Relaxed structures: Na3CuO3

In Na3CuO3, every Cu atom was replaced by Ag or Au. Each began in the structure of Na3CuO3, and the atoms and the lattice relaxed within its symmetry.

Na3AuO3 (P42/mnm), relaxed in PBEsol (VASP):
{"group": "P4_2/mnm", "cell": {"a": 9.4, "c": 4.526}, "sites": [["Au", "4f", 0.1161, 0.8839, 0.5], ["Na", "4f", 0.1452, 0.1452, 0], ["Na", "8i", 0.1219, 0.3749, 0.5], ["O", "4g", 0.102, 0.102, 0.5], ["O", "8i", 0.1145, 0.6725, 0.5]]}

Na3AgO3 (P42/mnm), held on the lattice of Na3CuO3, relaxed in PBEsol (VASP):
{"group": "P4_2/mnm", "cell": {"a": 9.164, "c": 4.436}, "sites": [["Ag", "4f", 0.117, 0.883, 0.5], ["Na", "4f", 0.1441, 0.1441, 0], ["Na", "8i", 0.1204, 0.6234, 0], ["O", "4g", 0.104, 0.104, 0.5], ["O", "8i", 0.1142, 0.6687, 0.5]]}
